Relaxed structures: Co3CuAl4

A uniaxial stress strained Co3CuAl4 along [001]. Positive strain is tensile. Indices refer to the conventional cell of the ordered crystal (P2/m). The atoms and the rest of the lattice relaxed, so that the only stress is the imposed one.

Co3CuAl4 (P2/m), relaxed in PBEsol (GPAW):
{"group": "P2/m", "cell": {"a": 4.079, "b": 2.802, "c": 8.45, "beta": 98.63}, "sites": [["Al", "1b", 0, 0.5, 0], ["Al", "1g", 0.5, 0, 0.5], ["Al", "2m", 0.0859, 0, 0.733], ["Co", "1f", 0, 0.5, 0.5], ["Co", "2n", 0.4083, 0.5, 0.2538], ["Cu", "1d", 0.5, 0, 0]]}

Co3CuAl4 (P2/m), relaxed in mBEEF (VASP):
{"group": "P2/m", "cell": {"a": 4.052, "b": 2.789, "c": 8.423, "beta": 98.6}, "sites": [["Al", "1b", 0, 0.5, 0], ["Al", "1g", 0.5, 0, 0.5], ["Al", "2m", 0.0859, 0, 0.7327], ["Co", "1f", 0, 0.5, 0.5], ["Co", "2n", 0.4079, 0.5, 0.2565], ["Cu", "1d", 0.5, 0, 0]]}

Co3CuAl4 (P2/m), +1.2% uniaxial strain along [001], relaxed in r2SCAN (VASP):
{"group": "P2/m", "cell": {"a": 4.065, "b": 2.787, "c": 8.517, "beta": 98.37}, "sites": [["Al", "1b", 0, 0.5, 0], ["Al", "1g", 0.5, 0, 0.5], ["Al", "2m", 0.0818, 0, 0.7328], ["Co", "1f", 0, 0.5, 0.5], ["Co", "2n", 0.4126, 0.5, 0.2558], ["Cu", "1d", 0.5, 0, 0]]}

Co3CuAl4 (P2/m), +1.2% uniaxial strain along [001], relaxed in PBEsol (GPAW):
{"group": "P2/m", "cell": {"a": 4.085, "b": 2.787, "c": 8.551, "beta": 99.1}, "sites": [["Al", "1b", 0, 0.5, 0], ["Al", "1g", 0.5, 0, 0.5], ["Al", "2m", 0.0888, 0, 0.7328], ["Co", "1f", 0, 0.5, 0.5], ["Co", "2n", 0.4054, 0.5, 0.2542], ["Cu", "1d", 0.5, 0, 0]]}

Co3CuAl4 (P2/m), +1.2% uniaxial strain along [001], relaxed in mBEEF (VASP):
{"group": "P2/m", "cell": {"a": 4.055, "b": 2.776, "c": 8.524, "beta": 99.08}, "sites": [["Al", "1b", 0, 0.5, 0], ["Al", "1g", 0.5, 0, 0.5], ["Al", "2m", 0.0895, 0, 0.7325], ["Co", "1f", 0, 0.5, 0.5], ["Co", "2n", 0.4043, 0.5, 0.2571], ["Cu", "1d", 0.5, 0, 0]]}

Co3CuAl4 (P2/m), +2.4% uniaxial strain along [001], relaxed in r2SCAN (VASP):
{"group": "P2/m", "cell": {"a": 4.071, "b": 2.773, "c": 8.617, "beta": 98.86}, "sites": [["Al", "1b", 0, 0.5, 0], ["Al", "1g", 0.5, 0, 0.5], ["Al", "2m", 0.0851, 0, 0.7325], ["Co", "1f", 0, 0.5, 0.5], ["Co", "2n", 0.4092, 0.5, 0.2565], ["Cu", "1d", 0.5, 0, 0]]}

Co3CuAl4 (P2/m), +2.4% uniaxial strain along [001], relaxed in PBEsol (GPAW):
{"group": "P2/m", "cell": {"a": 4.09, "b": 2.773, "c": 8.653, "beta": 99.6}, "sites": [["Al", "1b", 0, 0.5, 0], ["Al", "1g", 0.5, 0, 0.5], ["Al", "2m", 0.0916, 0, 0.7325], ["Co", "1f", 0, 0.5, 0.5], ["Co", "2n", 0.4025, 0.5, 0.2548], ["Cu", "1d", 0.5, 0, 0]]}

Co3CuAl4 (P2/m), +2.4% uniaxial strain along [001], relaxed in mBEEF (VASP):
{"group": "P2/m", "cell": {"a": 4.06, "b": 2.762, "c": 8.626, "beta": 99.59}, "sites": [["Al", "1b", 0, 0.5, 0], ["Al", "1g", 0.5, 0, 0.5], ["Al", "2m", 0.0932, 0, 0.7322], ["Co", "1f", 0, 0.5, 0.5], ["Co", "2n", 0.4005, 0.5, 0.2578], ["Cu", "1d", 0.5, 0, 0]]}

Co3CuAl4 (P2/m), +3.6% uniaxial strain along [001], relaxed in r2SCAN (VASP):
{"group": "P2/m", "cell": {"a": 4.078, "b": 2.761, "c": 8.718, "beta": 99.4}, "sites": [["Al", "1b", 0, 0.5, 0], ["Al", "1g", 0.5, 0, 0.5], ["Al", "2m", 0.0887, 0, 0.7323], ["Co", "1f", 0, 0.5, 0.5], ["Co", "2n", 0.4056, 0.5, 0.2573], ["Cu", "1d", 0.5, 0, 0]]}

Co3CuAl4 (P2/m), +3.6% uniaxial strain along [001], relaxed in PBEsol (GPAW):
{"group": "P2/m", "cell": {"a": 4.096, "b": 2.761, "c": 8.755, "beta": 100.12}, "sites": [["Al", "1b", 0, 0.5, 0], ["Al", "1g", 0.5, 0, 0.5], ["Al", "2m", 0.0942, 0, 0.7322], ["Co", "1f", 0, 0.5, 0.5], ["Co", "2n", 0.4, 0.5, 0.2554], ["Cu", "1d", 0.5, 0, 0]]}

Co3CuAl4 (P2/m), +3.6% uniaxial strain along [001], relaxed in mBEEF (VASP):
{"group": "P2/m", "cell": {"a": 4.065, "b": 2.751, "c": 8.727, "beta": 100.07}, "sites": [["Al", "1b", 0, 0.5, 0], ["Al", "1g", 0.5, 0, 0.5], ["Al", "2m", 0.0966, 0, 0.7319], ["Co", "1f", 0, 0.5, 0.5], ["Co", "2n", 0.3971, 0.5, 0.2589], ["Cu", "1d", 0.5, 0, 0]]}

Co3CuAl4 (P2/m), +3.6% uniaxial strain along [001], other dimensions held, relaxed in r2SCAN (VASP):
{"group": "P2/m", "cell": {"a": 4.062, "b": 2.801, "c": 8.719, "beta": 98.23}, "sites": [["Al", "1b", 0, 0.5, 0], ["Al", "1g", 0.5, 0, 0.5], ["Al", "2m", 0.0801, 0, 0.7315], ["Co", "1f", 0, 0.5, 0.5], ["Co", "2n", 0.4145, 0.5, 0.2572], ["Cu", "1d", 0.5, 0, 0]]}

Co3CuAl4 (P2/m), +3.6% uniaxial strain along [001], other dimensions held, relaxed in PBEsol (GPAW):
{"group": "P2/m", "cell": {"a": 4.083, "b": 2.802, "c": 8.754, "beta": 98.94}, "sites": [["Al", "1b", 0, 0.5, 0], ["Al", "1g", 0.5, 0, 0.5], ["Al", "2m", 0.0875, 0, 0.7314], ["Co", "1f", 0, 0.5, 0.5], ["Co", "2n", 0.4067, 0.5, 0.2552], ["Cu", "1d", 0.5, 0, 0]]}

Co3CuAl4 (P2/m), +3.6% uniaxial strain along [001], other dimensions held, relaxed in mBEEF (VASP):
{"group": "P2/m", "cell": {"a": 4.056, "b": 2.789, "c": 8.726, "beta": 98.91}, "sites": [["Al", "1b", 0, 0.5, 0], ["Al", "1g", 0.5, 0, 0.5], ["Al", "2m", 0.088, 0, 0.7312], ["Co", "1f", 0, 0.5, 0.5], ["Co", "2n", 0.406, 0.5, 0.2588], ["Cu", "1d", 0.5, 0, 0]]}
